Cubic Rb3TaSe4 from first principles

The starting structure is a calculated one from the Alexandria database (agm002185524).

VASP relaxed the cell in HSE06, with PBE PAW potentials (Se, Rb_sv, Ta_pv), a 450 eV cutoff, Gaussian smearing of 0.02 eV, 25% exact exchange screened at 0.2 1/Å, and energies, forces and stresses corrected to twice the k-points along each axis by r2SCAN's change. A copy was also relaxed with r2SCAN (VASP), the machine-learned potential PET-OMat-S and SCAN (GPAW).

Computing times, on virtual CPUs of a shared Intel Xeon server
Method | k-points | One run
HSE06 (VASP) | 3×3×3 | not given
r2SCAN (VASP) | 4×4×4 | not given
SCAN (GPAW) | 4×4×4 | 1.8 min on 2 CPUs
rMGGAC (VASP) | 4×4×4 | not given
HSE03 (VASP) | 3×3×3 | not given
PET-OMat-S | n/a | under 1 s on 1 CPU
One run is the wall time to compute the 8-atom cell from scratch, at fixed geometry with those k-points, plus any analysis of its bands, orbitals and charges, which differs between methods. Semilocal runs correct the energies, forces and stresses of HSE06 (VASP) and HSE03 (VASP) for a coarse k-mesh, and a single run's time leaves them out.

A machine-learned potential finds that this structure, once disturbed, distorts and gains at least 10 meV per atom.

The crystal is cubic (I-43m). Its primitive cell in extended XYZ format, in Å:
8
Lattice="-4.2048 4.2048 4.2048 4.2048 -4.2048 4.2048 4.2048 4.2048 -4.2048" pbc="T T T"
Se -1.387 1.387 1.387
Se 1.387 -1.387 1.387
Se 2.817 2.817 2.817
Se 1.387 1.387 -1.387
Rb 0 0 4.205
Rb 0 4.205 0
Rb 4.205 0 0
Ta 0 0 0

Property | HSE06 | r2SCAN | PET-OMat-S | SCAN
Band gap (eV) | 2.99 | 2.45 | n/a | 2.46
Formation energy (eV/atom) | −1.240 | −1.325 | −1.119 | n/a
Volume per atom (Å³) | 37.17 | 36.39 | 37.97 | 35.73
Harmonic-mean electron mass (m_e) | 0.863 | 0.927 | n/a | 0.904
Harmonic-mean hole mass (m_e) | 1.24 | 1.27 | n/a | 1.26
Highest TO phonon at Γ (cm⁻¹) | n/a | n/a | 260 | n/a

In HSE06 the gap is direct.

At 0 K, PBEsol in the program GPAW finds it unstable against strain.